Computed properties of Na3VO8 (I-42m)

This crystal was derived from K3VO8 (I-42m) by replacing K by Na.

Our DFT code relaxed the cell in r2SCAN, with our DFT code's soft PAW datasets, plane waves to 500 eV, Gaussian smearing of 0.02 eV. That geometry also served for the hybrid HSE06 (VASP). A copy was also relaxed with PBEsol (our DFT code).

Computing times, on virtual CPUs of a shared AMD EPYC server
Method | k-points | One run
r2SCAN (our DFT code) | 6×6×6 | 37 s on 1 CPU
PBEsol (our DFT code) | 6×6×6 | 25 s on 1 CPU
r2SCAN+D3(BJ) (our DFT code) | 6×6×6 | 49 s on 1 CPU
mTASK (VASP) | 6×6×6 | not given
HSE06 (VASP) | 3×3×3 | not given
DD-RSH-CAM (our DFT code) | 3×3×3 | 46 s on 1 CPU
One run is the wall time to compute the 12-atom cell from scratch, at fixed geometry with those k-points, plus any analysis of its bands, orbitals and charges, which differs between methods. One run of DD-RSH-CAM (our DFT code) leaves out the run for its permittivity.

A machine-learned potential finds that this structure, once disturbed, distorts and gains at least 9 meV per atom.

Method | Band gap (eV) | Formation energy (eV/atom) | Volume per atom (Å³) | Harmonic-mean electron mass (m_e)
r2SCAN | 1.46 | −1.360 | 11.46 | 3.011
HSE06 | 3.03 | n/a | n/a | n/a
PBEsol | 1.15 | −1.298 | 11.64 | 2.705

In r2SCAN the gap is nearly direct; the valence edge is mainly O p; the conduction edge is mainly V d. The hybrid DD-RSH-CAM in our DFT code disagrees on the band gap, giving 5.93 eV. The machine-learned potential MACE-MPA-0 disagrees on the volume per atom, giving 12.81 Å³.

At 0 K, r2SCAN finds it unstable, with imaginary vibration at the zone centre (down to 60i cm⁻¹).

The crystal is tetragonal (I-42m). Its primitive cell in POSCAR format:
Na3VO8
1.0
-3.0198 3.0198 3.7704
3.0198 -3.0198 3.7704
3.0198 3.0198 -3.7704
O Na V
8 3 1
Direct
0.4662 0.4662 0.303
0.5338 0.8367 0
0.1633 0.1633 0.697
0.8367 0.5338 0
0.7134 0.7134 0.4487
0.2866 0.7353 0
0.2647 0.2647 0.5513
0.7353 0.2866 0
0 0 0
0.75 0.25 0.5
0.25 0.75 0.5
0.5 0.5 0